Relaxed structures: Ta3Ni

In Ta3Ni, every Ta atom was replaced by Ti, Nb or Mo. Each began in the structure of Ta3Ni, and the atoms and the lattice relaxed within its symmetry.

Ta3Ni (Pm-3n), relaxed in HISS (our DFT code):
{"group": "Pm-3n", "cell": {"a": 5.056}, "sites": [["Ni", "2a", 0, 0, 0], ["Ta", "6c", 0, 0.5, 0.25]]}

Ti3Ni (Pm-3n), relaxed in LDA (VASP):
{"group": "Pm-3n", "cell": {"a": 4.814}, "sites": [["Ni", "2a", 0, 0, 0], ["Ti", "6c", 0, 0.5, 0.25]]}

Ti3Ni (Pm-3n), relaxed in HISS (our DFT code):
{"group": "Pm-3n", "cell": {"a": 4.897}, "sites": [["Ni", "2a", 0, 0, 0], ["Ti", "6c", 0, 0.5, 0.25]]}

Mo3Ni (Pm-3n), relaxed in SOGGA (VASP):
{"group": "Pm-3n", "cell": {"a": 4.821}, "sites": [["Mo", "6c", 0, 0.5, 0.25], ["Ni", "2a", 0, 0, 0]]}

Mo3Ni (Pm-3n), held on the lattice of Ta3Ni, spin-polarized, relaxed in r2SCAN (our DFT code):
{"group": "Pm-3n", "cell": {"a": 5.065}, "sites": [["Mo", "6c", 0, 0.5, 0.25], ["Ni", "2a", 0, 0, 0]]}

Mo3Ni (Pm-3n), held on the lattice of Ta3Ni, spin-polarized, relaxed in PBEsol (our DFT code):
{"group": "Pm-3n", "cell": {"a": 5.037}, "sites": [["Mo", "6c", 0, 0.5, 0.25], ["Ni", "2a", 0, 0, 0]]}

Mo3Ni (Pm-3n), held on the lattice of Ta3Ni, spin-polarized, relaxed in LDA (VASP):
{"group": "Pm-3n", "cell": {"a": 5.005}, "sites": [["Mo", "6c", 0, 0.5, 0.25], ["Ni", "2a", 0, 0, 0]]}

Mo3Ni (Pm-3n), held on the lattice of Ta3Ni, spin-polarized, relaxed in HSE06 (our DFT code) (doubtful):
{"group": "Pm-3n", "cell": {"a": 5.067}, "sites": [["Mo", "6c", 0, 0.5, 0.25], ["Ni", "2a", 0, 0, 0]]}

Mo3Ni (Pm-3n), held on the lattice of Ta3Ni, spin-polarized, relaxed in HISS (our DFT code) (doubtful):
{"group": "Pm-3n", "cell": {"a": 5.056}, "sites": [["Mo", "6c", 0, 0.5, 0.25], ["Ni", "2a", 0, 0, 0]]}
